Relaxed structures: Bi2TeSe

The amount of W in Bi2TeSe was varied, by putting it in place of one Bi atom (site 1 of 6) in cells of 36 and 12 atoms. In each cell the atoms and the lattice relaxed.

Bi2TeSe (P3m1), relaxed in rev-vdW-DF2 (VASP):
{"group": "P3m1", "cell": {"a": 4.357, "c": 23.543}, "sites": [["Bi", "1a", 0, 0, 0.1273], ["Bi", "1a", 0, 0, 0.8608], ["Bi", "1b", "1/3", "2/3", 0.3029], ["Bi", "1b", "1/3", "2/3", 0.5406], ["Bi", "1c", "2/3", "1/3", 0.4676], ["Bi", "1c", "2/3", "1/3", 0.7056], ["Se", "1a", 0, 0, 0.3666], ["Se", "1a", 0, 0, 0.6418], ["Se", "1b", "1/3", "2/3", 0.7828], ["Te", "1b", "1/3", "2/3", 0.0523], ["Te", "1c", "2/3", "1/3", 0.2158], ["Te", "1c", "2/3", "1/3", 0.9358]]}

W substituting for Bi (site 1 of 6) in Bi2TeSe (P3m1), 5.56% W, relaxed in rev-vdW-DF2 (VASP):
{"group": "P31m", "cell": {"a": 7.532, "c": 23.24}, "sites": [["Bi", "1a", 0, 0, 0.4663], ["Bi", "2b", "1/3", "2/3", 0.4622], ["Bi", "2b", "1/3", "2/3", 0.6927], ["Bi", "3c", 0, 0.3336, 0.1383], ["Bi", "3c", 0, 0.3353, 0.8675], ["Bi", "3c", 0, 0.6612, 0.5379], ["Bi", "3c", 0, 0.6668, 0.2956], ["Se", "1a", 0, 0, 0.2168], ["Se", "2b", "1/3", "2/3", 0.2168], ["Se", "3c", 0, 0.2749, 0.6452], ["Se", "3c", 0, 0.3346, 0.3602], ["Te", "1a", 0, 0, 0.9421], ["Te", "2b", "1/3", "2/3", 0.9436], ["Te", "3c", 0, 0.6664, 0.062], ["Te", "3c", 0, 0.6875, 0.7736], ["W", "1a", 0, 0, 0.7032]]}
